Relaxed structures: KNbO3

In KNbO3, one K atom in 7 was replaced by Rb, Pb or Ra. All runs used one cell of 35 atoms, in which the atoms and the lattice relaxed.

KNbO3 (R3m), relaxed in rev-vdW-DF2 (CP2K):
{"group": "R3m", "cell": {"a": 5.698, "c": 7.002}, "sites": [["K", "3a", 0, 0, 0.9988], ["Nb", "3a", 0, 0, 0.511], ["O", "9b", 0.1673, 0.3346, 0.3167]]}

Rb substituting for K in KNbO3 (R3m), 1 in 7, relaxed in r2SCAN (our DFT code):
{"group": "R3", "cell": {"a": 15.064, "c": 7.004}, "sites": [["K", "9b", 0.0477, 0.8098, 0.6675], ["K", "9b", 0.1431, 0.4288, 0.0001], ["Nb", "3a", 0, 0, 0.4879], ["Nb", "9b", 0.0478, 0.809, 0.1545], ["Nb", "9b", 0.1423, 0.4279, 0.4872], ["O", "9b", 0.0238, 0.9054, 0.3515], ["O", "9b", 0.0245, 0.4043, 0.35], ["O", "9b", 0.071, 0.7141, 0.0187], ["O", "9b", 0.0734, 0.2162, 0.0168], ["O", "9b", 0.1212, 0.0243, 0.6819], ["O", "9b", 0.1662, 0.3337, 0.3508], ["O", "9b", 0.1884, 0.7375, 0.6842], ["Rb", "3a", 0, 0, 0.0031]]}

Rb substituting for K in KNbO3 (R3m), 1 in 7, relaxed in r2SCAN+rVV10 (our DFT code):
{"group": "R3", "cell": {"a": 15.008, "c": 6.972}, "sites": [["K", "9b", 0.0477, 0.2379, 0.6662], ["K", "9b", 0.1431, 0.7143, 0.9987], ["Nb", "3a", 0, 0, 0.5107], ["Nb", "9b", 0.0478, 0.2387, 0.1779], ["Nb", "9b", 0.1424, 0.7144, 0.5106], ["O", "9b", 0.0001, 0.4996, 0.9831], ["O", "9b", 0.0238, 0.6194, 0.3153], ["O", "9b", 0.0242, 0.1208, 0.3187], ["O", "9b", 0.071, 0.3576, 0.984], ["O", "9b", 0.0712, 0.8554, 0.9832], ["O", "9b", 0.1187, 0.0949, 0.649], ["O", "9b", 0.1902, 0.4506, 0.6506], ["Rb", "3a", 0, 0, 0.9968]]}

Pb substituting for K in KNbO3 (R3m), 1 in 7, relaxed in r2SCAN (our DFT code):
{"group": "R3", "cell": {"a": 14.987, "c": 6.942}, "sites": [["K", "9b", 0.0478, 0.238, 0.6592], ["K", "9b", 0.1431, 0.7145, 0.9937], ["Nb", "3a", 0, 0, 0.5012], ["Nb", "9b", 0.0485, 0.2399, 0.1607], ["Nb", "9b", 0.1418, 0.7151, 0.4956], ["O", "9b", 0.0005, 0.5002, 0.9908], ["O", "9b", 0.0233, 0.6186, 0.3247], ["O", "9b", 0.0233, 0.1172, 0.3171], ["O", "9b", 0.0704, 0.8585, 0.9899], ["O", "9b", 0.0718, 0.3574, 0.9902], ["O", "9b", 0.1184, 0.0948, 0.6567], ["O", "9b", 0.1919, 0.4544, 0.6561], ["Pb", "3a", 0, 0, 0.0144]]}

Ra substituting for K in KNbO3 (R3m), 1 in 7, relaxed in r2SCAN (our DFT code):
{"group": "R3", "cell": {"a": 15.034, "c": 6.966}, "sites": [["K", "9b", 0.0481, 0.2383, 0.6585], ["K", "9b", 0.1431, 0.7148, 0.9926], ["Nb", "3a", 0, 0, 0.4927], ["Nb", "9b", 0.0486, 0.2409, 0.1595], ["Nb", "9b", 0.1411, 0.7153, 0.4923], ["O", "9b", 0, 0.5, 0.9918], ["O", "9b", 0.0239, 0.1191, 0.3244], ["O", "9b", 0.0239, 0.6197, 0.3238], ["O", "9b", 0.0709, 0.3574, 0.993], ["O", "9b", 0.0717, 0.857, 0.9913], ["O", "9b", 0.1189, 0.0951, 0.6591], ["O", "9b", 0.1904, 0.4519, 0.6585], ["Ra", "3a", 0, 0, 0.9922]]}

Ra substituting for K in KNbO3 (R3m), 1 in 7, relaxed in PBEsol (our DFT code):
{"group": "R3", "cell": {"a": 14.988, "c": 6.944}, "sites": [["K", "9b", 0.0481, 0.8098, 0.674], ["K", "9b", 0.1431, 0.4283, 0.0087], ["Nb", "3a", 0, 0, 0.5081], ["Nb", "9b", 0.0485, 0.8079, 0.175], ["Nb", "9b", 0.1413, 0.426, 0.5079], ["O", "9b", 0, 0.5, 0.008], ["O", "9b", 0.0238, 0.9049, 0.3402], ["O", "9b", 0.0239, 0.4043, 0.3404], ["O", "9b", 0.071, 0.7137, 0.009], ["O", "9b", 0.0716, 0.2143, 0.0078], ["O", "9b", 0.1188, 0.0238, 0.6757], ["O", "9b", 0.1906, 0.7383, 0.6749], ["Ra", "3a", 0, 0, 0.0081]]}

Ra substituting for K in KNbO3 (R3m), 1 in 7, relaxed in r2SCAN+rVV10 (our DFT code):
{"group": "R3", "cell": {"a": 14.998, "c": 6.949}, "sites": [["K", "9b", 0.0482, 0.8099, 0.6741], ["K", "9b", 0.1432, 0.4284, 0.0086], ["Nb", "3a", 0, 0, 0.5082], ["Nb", "9b", 0.0486, 0.8078, 0.1749], ["Nb", "9b", 0.1412, 0.4258, 0.5079], ["O", "9b", 0.0238, 0.9048, 0.3405], ["O", "9b", 0.024, 0.4042, 0.3401], ["O", "9b", 0.0708, 0.7135, 0.0093], ["O", "9b", 0.0718, 0.2147, 0.0077], ["O", "9b", 0.119, 0.0238, 0.6755], ["O", "9b", 0.1666, 0.3333, 0.3413], ["O", "9b", 0.1904, 0.7384, 0.675], ["Ra", "3a", 0, 0, 0.0082]]}
